Relaxed structures: NaSr3Be3B3O9F4

One point defect at a time was put into NaSr3Be3B3O9F4: B vacancy; F interstitial. The perfect cell has 46 atoms. Its lattice was held, and the atoms relaxed.

NaSr3Be3B3O9F4 (R3m), relaxed in r2SCAN:
{"group": "R3m", "cell": {"a": 10.505, "c": 8.373}, "sites": [["B", "9b", 0.0221, 0.511, 0.8594], ["Be", "9b", 0.1827, 0.0913, 0.3027], ["F", "3a", 0, 0, 0.2794], ["F", "9b", 0.1872, 0.0936, 0.8315], ["Na", "3a", 0, 0, 0.0008], ["O", "9b", 0.2071, 0.1036, 0.4893], ["O", "18c", 0.0059, 0.2413, 0.2102], ["Sr", "9b", 0.0717, 0.5358, 0.3343]]}

NaSr3Be3B3O9F4 (R3m), relaxed in PBEsol:
{"group": "R3m", "cell": {"a": 10.481, "c": 8.359}, "sites": [["B", "9b", 0.0212, 0.5106, 0.8601], ["Be", "9b", 0.1828, 0.0914, 0.3029], ["F", "3a", 0, 0, 0.2777], ["F", "9b", 0.1886, 0.0943, 0.8303], ["Na", "3a", 0, 0, 0.9989], ["O", "9b", 0.2053, 0.1026, 0.4906], ["O", "18c", 0.0055, 0.2421, 0.2104], ["Sr", "9b", 0.0717, 0.5358, 0.3341]]}

NaSr3Be3B3O9F4 (R3m), relaxed in HSE06:
{"group": "R3m", "cell": {"a": 10.535, "c": 8.399}, "sites": [["B", "9b", 0.0239, 0.5119, 0.8588], ["Be", "9b", 0.1826, 0.0913, 0.303], ["F", "3a", 0, 0, 0.2831], ["F", "9b", 0.1877, 0.0939, 0.8318], ["Na", "3a", 0, 0, 0.0009], ["O", "9b", 0.2096, 0.1048, 0.4889], ["O", "18c", 0.0058, 0.2398, 0.2096], ["Sr", "9b", 0.0716, 0.5358, 0.3345]]}

A neutral B vacancy in NaSr3Be3B3O9F4 (R3m), 46-atom cell, spin-polarized, relaxed in r2SCAN:
45
Lattice="5.2526 -3.0326 5.5823 -5.2526 -3.0326 5.5823 0 -6.0651 -5.5823" pbc="T T T"
F -0.025 -6.05 -3.204
O 0.006 -7.958 -1.484
O 1.642 -5.124 -1.484
F 3.8 -8.259 -1.399
F -3.768 -8.202 -1.408
O -1.56 -5.164 -1.375
F -0.033 -1.733 -1.408
Sr 2.075 -7.263 -0.01
Sr -2.042 -7.231 0.061
Sr -0.011 -3.714 0.061
F 0.021 -7.809 1.321
F 1.521 -5.211 1.321
F -1.387 -5.264 1.536
O -4.06 -6.926 1.742
O -1.285 -2.118 1.742
O 2.709 -9.151 1.81
O -2.759 -9.149 1.769
O 4.027 -6.868 1.81
O 1.291 -2.134 1.769
Be -3.837 -8.278 2.541
Be -0.002 -1.636 2.541
Be 3.691 -8.196 2.613
Sr 0.013 -9.758 2.76
Na 0.207 -6.184 2.815
Sr -3.164 -4.238 2.814
Sr 3.204 -4.23 2.76
O 1.254 -8.009 4.308
O 2.311 -6.179 4.308
B -2.452 -7.467 4.406
B -0.012 -3.241 4.406
O -1.28 -8.183 4.528
O 1.194 -3.898 4.528
O -2.531 -6.113 4.59
O -1.224 -3.849 4.59
F -0.045 -6.039 5.182
Be 0.017 -7.682 5.311
Be 1.408 -5.271 5.311
Be -1.462 -5.221 5.345
Na -5.222 -3.05 5.604
O 0.04 -7.966 6.851
O -1.639 -5.119 6.914
O 1.667 -5.149 6.851
B -0.005 -9.309 7.195
B -2.808 -4.444 7.214
B 2.806 -4.439 7.195

A neutral B vacancy in NaSr3Be3B3O9F4 (R3m), 46-atom cell, spin-polarized, relaxed in PBEsol:
45
Lattice="5.2403 -3.0255 5.5724 -5.2403 -3.0255 5.5724 0 -6.0509 -5.5724" pbc="T T T"
F -0.051 -6.022 -3.165
O 0.01 -7.925 -1.468
O 1.628 -5.123 -1.468
F -3.735 -8.183 -1.413
F 3.792 -8.24 -1.404
F -0.021 -1.75 -1.413
O -1.737 -5.048 -1.339
Sr 2.077 -7.25 -0.022
Sr -2.04 -7.206 0.068
Sr -0.019 -3.707 0.068
F 0.018 -7.809 1.294
F 1.532 -5.187 1.294
F -1.377 -5.256 1.526
O -4.046 -6.91 1.741
O -1.279 -2.118 1.741
O -2.754 -9.121 1.759
O 2.68 -9.128 1.826
O 4.005 -6.833 1.826
O 1.282 -2.131 1.759
Be -3.837 -8.261 2.544
Be -0.004 -1.623 2.544
Be 3.628 -8.146 2.638
Sr 0.022 -9.742 2.746
Sr 3.208 -4.225 2.746
Na 0.248 -6.194 2.796
Sr -3.143 -4.236 2.813
O 1.24 -8.033 4.256
O 2.337 -6.134 4.256
B -2.444 -7.462 4.407
B 0 -3.229 4.407
O -1.276 -8.193 4.534
O 1.217 -3.875 4.534
O -2.517 -6.103 4.573
O -1.214 -3.845 4.573
F -0.023 -6.038 5.153
Be 0.036 -7.684 5.298
Be 1.432 -5.266 5.298
Be -1.444 -5.217 5.33
Na -5.2 -3.049 5.59
O 0.052 -7.934 6.848
O 1.656 -5.154 6.848
O -1.625 -5.113 6.902
B -0.004 -9.279 7.194
B -2.8 -4.435 7.195
B 2.793 -4.433 7.194

A neutral B vacancy in NaSr3Be3B3O9F4 (R3m), 46-atom cell, spin-polarized, relaxed in HSE06 (doubtful):
45
Lattice="5.2676 -3.0412 5.5993 -5.2676 -3.0412 5.5993 0 -6.0825 -5.5993" pbc="T T T"
F 0.007 -6.086 -3.274
O 0.04 -8.023 -1.516
O 1.701 -5.147 -1.516
F 3.791 -8.271 -1.399
F -3.795 -8.175 -1.417
O -1.302 -5.331 -1.437
F -0.085 -1.749 -1.417
Sr -2.034 -7.262 0.047
Sr 2.075 -7.281 -0.001
Sr 0.004 -3.731 0.047
F 0.027 -7.833 1.329
F 1.53 -5.23 1.329
F -1.394 -5.278 1.52
O -2.788 -9.163 1.737
O 1.274 -2.128 1.737
O 2.736 -9.173 1.818
O -4.079 -6.924 1.752
O 4.045 -6.907 1.818
O -1.31 -2.129 1.752
Be -3.832 -8.283 2.531
Be -0.01 -1.663 2.531
Be 3.792 -8.272 2.572
Sr -0.011 -9.764 2.769
Sr -3.171 -4.251 2.782
Sr 3.183 -4.232 2.769
Na 0.224 -6.212 2.854
B -2.426 -7.479 4.403
B -0.003 -3.283 4.403
O -1.235 -8.161 4.512
O 1.375 -7.73 4.481
O 2.114 -6.45 4.481
O 1.182 -3.973 4.512
O -2.549 -6.129 4.608
O -1.234 -3.852 4.608
Be 0.019 -7.625 5.342
F -0.121 -6.013 5.295
Be 1.345 -5.328 5.342
Be -1.509 -5.212 5.375
Na -5.228 -3.064 5.582
O 0 -7.993 6.881
O 1.654 -5.127 6.881
O -1.679 -5.113 6.952
B -0.015 -9.331 7.219
B -2.847 -4.439 7.222
B 2.806 -4.445 7.219

A neutral F interstitial in NaSr3Be3B3O9F4 (R3m), 46-atom cell, spin-polarized, relaxed in r2SCAN:
47
Lattice="5.2526 -3.0326 5.5823 -5.2526 -3.0326 5.5823 0 -6.0651 -5.5823" pbc="T T T"
F -0.003 -6.067 -3.254
O 1.672 -5.097 -1.611
F -3.63 -8.162 -1.478
O -0.028 -7.964 -1.482
O -1.658 -5.14 -1.482
Na -5.074 -8.996 -0.02
Sr 2.137 -7.185 -0.022
Sr 0.098 -3.655 -0.022
Sr -1.97 -7.203 0.097
F 0.165 -7.777 1.298
F 1.537 -5.178 1.346
F -1.4 -5.064 1.296
O -2.811 -9.165 1.592
O -4.092 -6.952 1.587
O 2.779 -9.128 1.728
O -1.264 -2.126 1.729
O 4.037 -6.83 1.862
O 1.355 -2.186 1.861
Be -3.804 -8.261 2.431
Be 3.821 -8.253 2.543
Be 0.016 -1.662 2.543
Na 0.133 -5.988 2.739
Sr 0.133 -9.703 2.769
Sr 3.23 -4.202 2.81
Sr -3.083 -4.13 2.766
F -1.736 -7.059 2.939
F -1.361 -11.207 4.181
B -2.371 -7.434 4.238
F -5.131 -4.674 4.18
B 2.444 -7.472 4.392
B 0.003 -3.246 4.391
O 1.261 -8.17 4.529
O 2.504 -6.11 4.518
O -1.193 -3.922 4.53
O 1.213 -3.875 4.517
O -1.395 -8.245 4.911
O -2.585 -6.186 4.919
F -0.007 -6.069 5.143
Be 1.461 -5.222 5.299
Be 0.027 -7.705 5.393
Be -1.405 -5.222 5.395
O 1.67 -5.1 6.856
O 0.069 -7.917 6.954
O -1.57 -5.08 6.955
B -0.006 -9.285 7.2
B -2.791 -4.46 7.201
B 2.846 -4.421 7.16

A neutral F interstitial in NaSr3Be3B3O9F4 (R3m), 46-atom cell, spin-polarized, relaxed in PBEsol:
47
Lattice="5.2403 -3.0255 5.5724 -5.2403 -3.0255 5.5724 0 -6.0509 -5.5724" pbc="T T T"
F -0.006 -6.054 -3.26
O 1.658 -5.094 -1.595
F -3.609 -8.134 -1.48
O -0.013 -7.923 -1.467
O -1.63 -5.127 -1.466
Na -5.063 -8.973 -0.034
Sr 2.148 -7.147 -0.021
Sr 0.124 -3.643 -0.021
Sr -1.959 -7.183 0.101
F 0.172 -7.773 1.283
F 1.548 -5.157 1.347
F -1.405 -5.042 1.285
O -2.807 -9.145 1.575
O -4.082 -6.934 1.578
O 2.755 -9.108 1.741
O -1.27 -2.137 1.742
O 4.013 -6.814 1.855
O 1.345 -2.195 1.854
Be -3.789 -8.239 2.432
Be 3.811 -8.237 2.543
Be 0.013 -1.657 2.543
Na 0.129 -5.977 2.723
Sr 0.132 -9.673 2.777
Sr 3.222 -4.19 2.817
Sr -3.071 -4.127 2.78
F -1.742 -7.063 2.908
F -1.371 -11.184 4.163
B -2.361 -7.413 4.236
F -5.134 -4.671 4.163
B 2.452 -7.453 4.395
B 0.013 -3.225 4.396
O 1.272 -8.161 4.529
O 2.51 -6.087 4.513
O -1.191 -3.892 4.53
O 1.225 -3.858 4.514
O -1.382 -8.25 4.88
O -2.596 -6.144 4.873
F -0.008 -6.055 5.12
Be 1.453 -5.212 5.297
Be 0.017 -7.695 5.373
Be -1.416 -5.213 5.372
O 0.062 -7.89 6.946
O -1.562 -5.078 6.945
O 1.647 -5.101 6.86
B -0.014 -9.261 7.185
B -2.787 -4.458 7.184
B 2.826 -4.42 7.165

A neutral F interstitial in NaSr3Be3B3O9F4 (R3m), 46-atom cell, spin-polarized, relaxed in HSE06:
47
Lattice="5.2676 -3.0412 5.5993 -5.2676 -3.0412 5.5993 0 -6.0825 -5.5993" pbc="T T T"
F -0.015 -6.091 -3.229
O 1.67 -5.119 -1.638
F -3.623 -8.174 -1.505
O -0.07 -8.034 -1.499
O -1.723 -5.165 -1.498
Na -5.064 -9.008 -0.021
Sr 2.126 -7.203 -0.023
Sr 0.092 -3.683 -0.024
Sr -1.989 -7.23 0.101
F 0.163 -7.806 1.298
F -1.412 -5.079 1.297
F 1.522 -5.203 1.362
O -2.856 -9.187 1.564
O -4.118 -7.002 1.565
O 2.818 -9.141 1.7
O -1.238 -2.112 1.697
O 4.061 -6.834 1.892
O 1.381 -2.188 1.894
Be -3.838 -8.298 2.421
Be 0.026 -1.673 2.55
Be 3.832 -8.264 2.55
Sr 0.179 -9.747 2.744
Sr -3.086 -4.096 2.742
Na 0.123 -6.011 2.763
Sr 3.241 -4.21 2.794
F -1.756 -7.093 2.949
F -1.349 -11.19 4.218
B -2.401 -7.47 4.197
F -5.091 -4.7 4.217
B 2.406 -7.493 4.389
B -0.02 -3.294 4.388
O 1.21 -8.168 4.527
O 2.486 -6.135 4.514
O -1.202 -3.994 4.525
O 1.197 -3.902 4.515
O -1.439 -8.187 4.989
O -2.54 -6.28 4.992
F 0.009 -6.077 5.23
Be 1.474 -5.231 5.305
Be 0.028 -7.701 5.459
Be -1.386 -5.248 5.46
O 1.718 -5.091 6.855
O 0.104 -7.947 7.007
O -1.562 -5.058 7.007
B 2.893 -4.412 7.149
B 0.009 -9.314 7.233
B -2.793 -4.457 7.233
